Relaxed structures: WMoS2Te2

In WMoS2Te2, every Mo atom was replaced by V or Nb. Each began in the structure of WMoS2Te2, and the atoms and the lattice relaxed within its symmetry.

WVS2Te2 (P-6m2), held on the lattice of WMoS2Te2, spin-polarized, relaxed in PBE+D3(BJ) (GPAW):
{"group": "P-6m2", "cell": {"a": 3.303, "c": 12.956}, "sites": [["S", "2g", 0, 0, 0.1178], ["Te", "2h", "1/3", "2/3", 0.3571], ["V", "1b", 0, 0, 0.5], ["W", "1c", "1/3", "2/3", 0]]}
